Relaxed structures: Cu2CdGeS2Te2

In Cu2CdGeS2Te2, every Cd atom was replaced by Mg, Ca or Mn. Each began in the structure of Cu2CdGeS2Te2, and the atoms and the lattice relaxed within its symmetry.

Cu2CdGeS2Te2 (Fmm2), relaxed in HISS:
{"group": "Fmm2", "cell": {"a": 8.177, "b": 8.336, "c": 11.251}, "sites": [["Cd", "4a", 0, 0, 0.2092], ["Cu", "8b", 0.25, 0.25, 0.0002], ["Ge", "4a", 0, 0, 0.7165], ["S", "8d", 0.2204, 0, 0.5955], ["Te", "8c", 0, 0.2368, 0.8594]]}

Cu2MgGeS2Te2 (Fmm2), relaxed in PBEsol:
{"group": "Fmm2", "cell": {"a": 8.114, "b": 8.179, "c": 11.036}, "sites": [["Cu", "8b", 0.25, 0.25, 0.4977], ["Ge", "4a", 0, 0, 0.277], ["Mg", "4a", 0, 0, 0.8098], ["S", "8c", 0, 0.2239, 0.405], ["Te", "8d", 0.2483, 0, 0.6359]]}

Cu2MgGeS2Te2 (Fmm2), relaxed in HISS:
{"group": "Fmm2", "cell": {"a": 8.145, "b": 8.25, "c": 11.168}, "sites": [["Cu", "8b", 0.25, 0.25, 0.001], ["Ge", "4a", 0, 0, 0.7214], ["Mg", "4a", 0, 0, 0.1968], ["S", "8d", 0.222, 0, 0.5994], ["Te", "8c", 0, 0.2456, 0.8584]]}

Cu2MgGeS2Te2 (Fmm2), relaxed in HSE06:
{"group": "Fmm2", "cell": {"a": 8.174, "b": 8.268, "c": 11.211}, "sites": [["Cu", "8b", 0.25, 0.25, 0.0013], ["Ge", "4a", 0, 0, 0.7216], ["Mg", "4a", 0, 0, 0.1964], ["S", "8d", 0.2232, 0, 0.5984], ["Te", "8c", 0, 0.2469, 0.8592]]}

Cu2CaGeS2Te2 (Fmm2), relaxed in PBEsol:
{"group": "Fmm2", "cell": {"a": 8.113, "b": 8.878, "c": 10.445}, "sites": [["Ca", "4a", 0, 0, 0.8626], ["Cu", "8b", 0.25, 0.25, 0.4944], ["Ge", "4a", 0, 0, 0.2681], ["S", "8c", 0, 0.2037, 0.3985], ["Te", "8d", 0.2443, 0, 0.6239]]}

Cu2CaGeS2Te2 (Fmm2), relaxed in HISS:
{"group": "Fmm2", "cell": {"a": 8.367, "b": 8.937, "c": 10.457}, "sites": [["Ca", "4a", 0, 0, 0.852], ["Cu", "8b", 0.25, 0.25, 0.4965], ["Ge", "4a", 0, 0, 0.2709], ["S", "8c", 0, 0.2009, 0.3969], ["Te", "8d", 0.2445, 0, 0.1272]]}

Cu2CaGeS2Te2 (Fmm2), relaxed in HSE06:
{"group": "Fmm2", "cell": {"a": 8.369, "b": 8.974, "c": 10.479}, "sites": [["Ca", "4a", 0, 0, 0.855], ["Cu", "8b", 0.25, 0.25, 0.4958], ["Ge", "4a", 0, 0, 0.2701], ["S", "8c", 0, 0.2016, 0.3973], ["Te", "8d", 0.2466, 0, 0.1263]]}

Cu2MnGeS2Te2 (Fmm2), spin-polarized, relaxed in PBEsol:
{"group": "Fmm2", "cell": {"a": 7.868, "b": 8.02, "c": 11.184}, "sites": [["Cu", "8b", 0.25, 0.25, 0.0041], ["Ge", "4a", 0, 0, 0.7238], ["Mn", "4a", 0, 0, 0.1932], ["S", "8d", 0.236, 0, 0.5969], ["Te", "8c", 0, 0.235, 0.3584]]}

Cu2MnGeS2Te2 (Fmm2), spin-polarized, relaxed in HISS:
{"group": "Fmm2", "cell": {"a": 8.111, "b": 8.217, "c": 11.199}, "sites": [["Cu", "8b", 0.25, 0.25, 0.0013], ["Ge", "4a", 0, 0, 0.7215], ["Mn", "4a", 0, 0, 0.1967], ["S", "8d", 0.2231, 0, 0.5998], ["Te", "8c", 0, 0.2472, 0.8578]]}

Cu2MnGeS2Te2 (Fmm2), spin-polarized, relaxed in HSE06:
{"group": "Fmm2", "cell": {"a": 8.124, "b": 8.22, "c": 11.24}, "sites": [["Cu", "8b", 0.25, 0.25, 0.0018], ["Ge", "4a", 0, 0, 0.7221], ["Mn", "4a", 0, 0, 0.1956], ["S", "8d", 0.2249, 0, 0.5991], ["Te", "8c", 0, 0.2498, 0.8582]]}

Cu2MgGeS2Te2 (Fmm2), held on the lattice of Cu2CdGeS2Te2, relaxed in r2SCAN:
{"group": "Fmm2", "cell": {"a": 8.241, "b": 8.285, "c": 11.229}, "sites": [["Cu", "8b", 0.25, 0.25, 0.0014], ["Ge", "4a", 0, 0, 0.7211], ["Mg", "4a", 0, 0, 0.1961], ["S", "8d", 0.2247, 0, 0.5964], ["Te", "8c", 0, 0.2474, 0.8616]]}

Cu2MgGeS2Te2 (Fmm2), held on the lattice of Cu2CdGeS2Te2, relaxed in PBEsol:
{"group": "Fmm2", "cell": {"a": 8.161, "b": 8.191, "c": 11.187}, "sites": [["Cu", "8b", 0.25, 0.25, 0.0024], ["Ge", "4a", 0, 0, 0.7222], ["Mg", "4a", 0, 0, 0.1935], ["S", "8d", 0.2246, 0, 0.5942], ["Te", "8c", 0, 0.2498, 0.8635]]}

Cu2MgGeS2Te2 (Fmm2), held on the lattice of Cu2CdGeS2Te2, relaxed in HISS:
{"group": "Fmm2", "cell": {"a": 8.178, "b": 8.337, "c": 11.25}, "sites": [["Cu", "8b", 0.25, 0.25, 0.0008], ["Ge", "4a", 0, 0, 0.7208], ["Mg", "4a", 0, 0, 0.1988], ["S", "8d", 0.2221, 0, 0.5995], ["Te", "8c", 0, 0.2439, 0.8579]]}

Cu2MgGeS2Te2 (Fmm2), held on the lattice of Cu2CdGeS2Te2, relaxed in HSE06:
{"group": "Fmm2", "cell": {"a": 8.223, "b": 8.363, "c": 11.291}, "sites": [["Cu", "8b", 0.25, 0.25, 0.001], ["Ge", "4a", 0, 0, 0.7209], ["Mg", "4a", 0, 0, 0.1985], ["S", "8d", 0.2233, 0, 0.5984], ["Te", "8c", 0, 0.2451, 0.8588]]}
